CaTl2Bi2 (Cmcm)

CaTl2Bi2 was built from CaIn2Bi2 (P63/mmc; itself a constructed crystal) by replacing In by Tl, then relaxing it anew from a structure of space group Cmcm.

Our DFT code relaxed the cell in PBEsol, with our DFT code's soft PAW datasets, plane waves to 420 eV, Gaussian smearing of 0.1 eV. A copy was also relaxed with the hybrid HSE06 (our DFT code).

Computing times, on virtual CPUs of a shared AMD EPYC server
Method | k-points | One run
PBEsol (our DFT code) | 7×6×6 | 72 s on 1 CPU
r2SCAN (VASP) | 7×6×6 | not given
HSE06 (our DFT code) | 7×6×6 | 40 s on 16 CPUs
HISS (our DFT code) | 7×6×6 | 44 s on 16 CPUs
One run is the wall time to compute the 10-atom cell from scratch, at fixed geometry with those k-points, plus any analysis of its bands, orbitals and charges, which differs between methods.

PBEsol: This metal's shear constants change too much with the k-mesh or smearing to give. HSE06 tends to make a metal's bands too wide and its moments too large, so a GGA is often nearer to measurement. The density of states is a broadened average over interpolated bands, and can be 20% or more from the value at the Fermi level itself.

The crystal is orthorhombic (Cmcm). Its primitive cell in JSON:
{"lattice_angstrom": [[0.0, 0.0, -4.6437], [-4.6258, 0.0, 0.0], [-2.3129, 13.6705, 0.0]], "species": ["Ca", "Ca", "Tl", "Tl", "Tl", "Tl", "Bi", "Bi", "Bi", "Bi"], "fractional": [[0.75, 0.8439, 0.3122], [0.25, 0.1561, 0.6878], [0.75, 0.4497, 0.1005], [0.25, 0.5503, 0.8995], [0.75, 0.0493, 0.9013], [0.25, 0.9507, 0.0987], [0.75, 0.6395, 0.7211], [0.25, 0.3605, 0.2789], [0.75, 0.2491, 0.5018], [0.25, 0.7509, 0.4982]]}

Property | Method and value
Formation energy (eV/atom) | PBEsol gives −0.321, HSE06 gives −0.311
Volume per atom (Å³) | PBEsol gives 29.37, HSE06 gives 31.33
Bulk modulus (GPa) | PBEsol gives 36
Density of states at E_F (states/eV per atom) | PBEsol gives 0.43, HSE06 gives 0.41

It has no band gap in PBEsol, and the states at the Fermi level are mainly Bi p and Tl p. It has none in HSE06 or HISS either. With 9×8×8 k-points in place of 7×6×6, PBEsol gives a density of states at E_F of 0.52 states/eV per atom. r2SCAN-L in the program VASP has no result, as it failed a test of convergence.

At 0 K, PBEsol finds no imaginary vibration at the zone centre.